Relaxed structures: PdSb2

Films of PdSb2 with (001) faces were cut to different thicknesses. Each has the bulk's composition, and bare surfaces. The in-plane lattice was held at the bulk's, and all atoms relaxed.

The (001) surface of PdSb2 (Pa-3), 9.7 Å film, relaxed in PBEsol (VASP):
18
Lattice="6.4614 0 0 0 6.4614 0 0 0 21.1121" pbc="T T F"
Sb 5.49 1.204 6.673
Sb 4.202 4.435 6.673
Pd 3.362 2.203 7.937
Pd 6.331 5.434 7.937
Sb 0.888 3.033 7.976
Sb 2.343 6.264 7.976
Sb 5.537 0.894 9.699
Sb 4.155 4.125 9.699
Pd 3.231 0 10.556
Pd 0 3.231 10.556
Sb 2.307 2.336 11.413
Sb 0.924 5.567 11.413
Sb 4.118 0.198 13.136
Sb 5.574 3.428 13.136
Pd 0.131 1.028 13.175
Pd 3.1 4.259 13.175
Sb 2.26 2.026 14.439
Sb 0.971 5.257 14.439
